Relaxed structures: Rh2O3

Films of Rh2O3 with (0001) faces were cut to different thicknesses. Each has the bulk's composition, and bare surfaces. The in-plane lattice was held at the bulk's, and all atoms relaxed.

Rh2O3 (R-3c), relaxed in PBE (Quantum ESPRESSO):
{"group": "R-3c", "cell": {"a": 5.184, "c": 14.043}, "sites": [["O", "18e", 0, 0.2997, 0.75], ["Rh", "12c", 0, 0, 0.1507]]}

The (0001) surface of Rh2O3 (R-3c), 4.7 Å film, relaxed in PBE (Quantum ESPRESSO):
10
Lattice="5.1841 0 0 -2.592 4.4895 0 0 0 17.2486" pbc="T T F"
O 0.659 1.497 7.401
Rh 2.592 1.497 7.382
O -1.625 3.171 7.401
O 0.967 4.312 7.401
Rh 0 0 8.624
Rh 0 2.993 8.624
O -0.659 1.496 9.847
O 1.625 3.171 9.847
O -0.967 4.312 9.847
Rh 2.592 1.497 9.866

The (0001) surface of Rh2O3 (R-3c), 7.0 Å film, relaxed in PBE (Quantum ESPRESSO):
15
Lattice="5.1841 0 0 -2.592 4.4895 0 0 0 19.5982" pbc="T T F"
Rh 2.592 1.497 6.933
O 0.736 1.414 7.459
O -1.735 3.145 7.459
O 0.999 4.42 7.459
Rh 0 2.993 8.446
Rh 0 0 8.729
O -0.8 1.608 9.799
O 1.599 2.993 9.799
O -0.8 4.378 9.799
Rh 2.592 1.497 10.869
Rh 0 2.993 11.153
O 3.328 0.082 12.139
O 0.999 1.566 12.139
O 3.449 2.841 12.139
Rh 0 0 12.665

The (0001) surface of Rh2O3 (R-3c), 9.4 Å film, relaxed in PBE (Quantum ESPRESSO):
20
Lattice="5.1841 0 0 -2.592 4.4895 0 0 0 21.9478" pbc="T T F"
Rh 2.592 1.497 6.945
O 0.738 1.412 7.465
O -1.738 3.144 7.465
O 1 4.423 7.465
Rh 0 2.993 8.46
Rh 0 0 8.734
O -0.78 1.625 9.807
O 1.575 3.002 9.807
O -0.795 4.352 9.807
Rh 2.592 1.497 10.732
Rh 0 2.993 11.216
O 3.387 0.137 12.141
O 1.017 1.488 12.141
O 3.372 2.864 12.141
Rh 0 0 13.214
Rh 2.592 1.497 13.487
O 1.592 0.067 14.482
O 4.33 1.345 14.482
O 1.854 3.077 14.482
Rh 0 2.993 15.003
